Crystal record: NaScHf2O6 (Pmm2)

This crystal was modelled from KLuHf2O6 (Pmm2; itself made from BaTiO3 by substitution) by replacing K by Na, then replacing Lu by Sc.

PBEsol: plane-wave DFT (VASP), gave the structure
r2SCAN: meta-GGA DFT (VASP), at the PBEsol geometry

Computing times, on virtual CPUs of a shared server
Method | k-points | One run
PBEsol (VASP) | 7×3×6 | 2.1 min on 1 CPU
r2SCAN (VASP) | 7×3×6 | 3.1 min on 2 CPUs
One run is the wall time to compute the 10-atom cell from scratch, at fixed geometry with those k-points, plus any analysis of its bands, orbitals and charges, which differs between methods.

A machine-learned potential finds that this structure, once disturbed, distorts and gains at least 159 meV per atom.

data_NaScHf2O6
_symmetry_space_group_name_H-M 'Pmm2'
_symmetry_Int_Tables_number 25
_cell_length_a 3.979
_cell_length_b 8.159
_cell_length_c 4.124
_cell_angle_alpha 90
_cell_angle_beta 90
_cell_angle_gamma 90
loop_
_atom_site_label
_atom_site_fract_x
_atom_site_fract_y
_atom_site_fract_z
O1 0.5 0.2053 0.9667
O2 0 0 0.032
O3 0 0.2434 0.4445
O4 0 0.5 0.9637
Na1 0.5 0.5 0.3819
Sc1 0.5 0 0.2369
Hf1 0 0.2555 0.9216

Hf has 6 O at 1.97 to 2.16 Å; Sc has 4 O at 2.01 to 2.16 Å.

Property | Method and value
Band gap (eV) | PBEsol gives 2.98, r2SCAN gives 3.51
Formation energy (eV/atom) | PBEsol gives −3.176
Volume per atom (Å³) | PBEsol gives 13.39
Harmonic-mean electron mass (m_e) | PBEsol gives 0.794

In PBEsol the gap is indirect; the valence edge is mainly O p. The machine-learned potential MACE-MPA-0 has no result, as it relaxes the parent to another structure.